Relaxed structures: LaY4

In LaY4, every La atom was replaced by Ca or Lu. Each began in the structure of LaY4, and the atoms and the lattice relaxed within its symmetry.

LaY4 (I4/m), relaxed in vdW-DF3-opt2 (Quantum ESPRESSO):
{"group": "I4/m", "cell": {"a": 7.973, "c": 5.061}, "sites": [["La", "2a", 0, 0, 0], ["Y", "8h", 0.0986, 0.6994, 0.5]]}

LaY4 (I4/m), relaxed in r2SCAN+SOC (our DFT code):
{"group": "I4/m", "cell": {"a": 8.126, "c": 5.169}, "sites": [["La", "2a", 0, 0, 0], ["Y", "8h", 0.0986, 0.6996, 0.5]]}

LaY4 (I4/m), relaxed in rev-vdW-DF2 (CP2K):
{"group": "I4/m", "cell": {"a": 8.037, "c": 5.089}, "sites": [["La", "2a", 0, 0, 0], ["Y", "8h", 0.0985, 0.6987, 0.5]]}

CaY4 (I4/m), relaxed in PBEsol (our DFT code):
{"group": "I4/m", "cell": {"a": 7.942, "c": 5.08}, "sites": [["Ca", "2a", 0, 0, 0], ["Y", "8h", 0.0972, 0.6937, 0.5]]}

CaY4 (I4/m), relaxed in vdW-DF3-opt2 (Quantum ESPRESSO):
{"group": "I4/m", "cell": {"a": 7.964, "c": 5.096}, "sites": [["Ca", "2a", 0, 0, 0], ["Y", "8h", 0.0972, 0.6941, 0.5]]}

CaY4 (I4/m), relaxed in r2SCAN+SOC (our DFT code):
{"group": "I4/m", "cell": {"a": 8.126, "c": 5.248}, "sites": [["Ca", "2a", 0, 0, 0], ["Y", "8h", 0.0973, 0.6919, 0.5]]}

CaY4 (I4/m), relaxed in rev-vdW-DF2 (CP2K):
{"group": "I4/m", "cell": {"a": 8.009, "c": 5.122}, "sites": [["Ca", "2a", 0, 0, 0], ["Y", "8h", 0.0972, 0.694, 0.5]]}

LuY4 (I4/m), relaxed in PBEsol (our DFT code):
{"group": "I4/m", "cell": {"a": 7.811, "c": 4.931}, "sites": [["Lu", "2a", 0, 0, 0], ["Y", "8h", 0.1015, 0.7007, 0.5]]}

LuY4 (I4/m), relaxed in r2SCAN+SOC (our DFT code):
{"group": "I4/m", "cell": {"a": 8.003, "c": 5.047}, "sites": [["Lu", "2a", 0, 0, 0], ["Y", "8h", 0.1022, 0.7008, 0.5]]}

LuY4 (I4/m), relaxed in rev-vdW-DF2 (CP2K):
{"group": "I4/m", "cell": {"a": 7.863, "c": 4.969}, "sites": [["Lu", "2a", 0, 0, 0], ["Y", "8h", 0.1016, 0.701, 0.5]]}

LuY4 (I4/m), held on the lattice of LaY4, relaxed in r2SCAN (our DFT code):
{"group": "I4/m", "cell": {"a": 8.124, "c": 5.169}, "sites": [["Lu", "2a", 0, 0, 0], ["Y", "8h", 0.102, 0.7008, 0.5]]}

LuY4 (I4/m), held on the lattice of LaY4, relaxed in PBEsol (our DFT code):
{"group": "I4/m", "cell": {"a": 7.933, "c": 5.037}, "sites": [["Lu", "2a", 0, 0, 0], ["Y", "8h", 0.1015, 0.7007, 0.5]]}

LuY4 (I4/m), held on the lattice of LaY4, relaxed in r2SCAN+SOC (our DFT code):
{"group": "I4/m", "cell": {"a": 8.126, "c": 5.17}, "sites": [["Lu", "2a", 0, 0, 0], ["Y", "8h", 0.1021, 0.7008, 0.5]]}

LuY4 (I4/m), held on the lattice of LaY4, relaxed in rev-vdW-DF2 (CP2K):
{"group": "I4/m", "cell": {"a": 8.038, "c": 5.088}, "sites": [["Lu", "2a", 0, 0, 0], ["Y", "8h", 0.1015, 0.7009, 0.5]]}
